Crystal record: Ti3TaNi2Al6 (P2/m)

The starting structure is that of TiAl (P4/mmm), with 1/6 of the Ti replaced by Ta and 1/3 of the Ti replaced by Ni in one ordered arrangement.

How was it computed?
Structure relaxed by PBEsol in the program VASP. Relaxed separately: the machine-learned potential SevenNet-0.

Computing times, on virtual CPUs of a shared server
Method | k-points | One run
PBEsol (VASP) | 4×11×5 | 4 min on 2 CPUs
SevenNet-0 | n/a | under 1 s on 1 CPU
One run is the wall time to compute the 12-atom cell from scratch, at fixed geometry with those k-points, plus any analysis of its bands, orbitals and charges, which differs between methods.

The density of states is a broadened average over interpolated bands, and can be 20% or more from the value at the Fermi level itself. The properties listed below are for a state with no moment on Ni.

Where are the atoms?
The crystal is monoclinic (P2/m). Its primitive cell in extended XYZ format, in Å:
12
Lattice="9.2977 0 -0.0237 0 2.8952 0 -3.1241 0 6.5079" pbc="T T T"
Al 6.162 0 5.031
Al -0.324 0 5.225
Al 0.011 0 1.453
Al 3.37 0 4.918
Al 2.803 0 1.566
Al 6.497 0 1.26
Ti 1.344 1.448 3.496
Ti 4.83 1.448 2.988
Ti 4.649 1.448 -0.012
Ni 1.379 1.448 0.047
Ni 4.795 1.448 6.437
Ta -1.562 1.448 3.254

What is known of its stability?
At 0 K, SevenNet-0 finds no imaginary vibration in a supercell of 48 atoms.

What does the calculation predict?
Formation energy (eV/atom): PBEsol gives −0.436, SevenNet-0 gives −0.506
Volume per atom (Å³): PBEsol gives 14.58, SevenNet-0 gives 15.01
Bulk modulus (GPa): SevenNet-0 gives 148
Density of states within 0.4 eV of E_F (states/eV per atom): PBEsol gives 0.60

It has no band gap in PBEsol. The force field EAM has no result, as it relaxes the parent to another structure.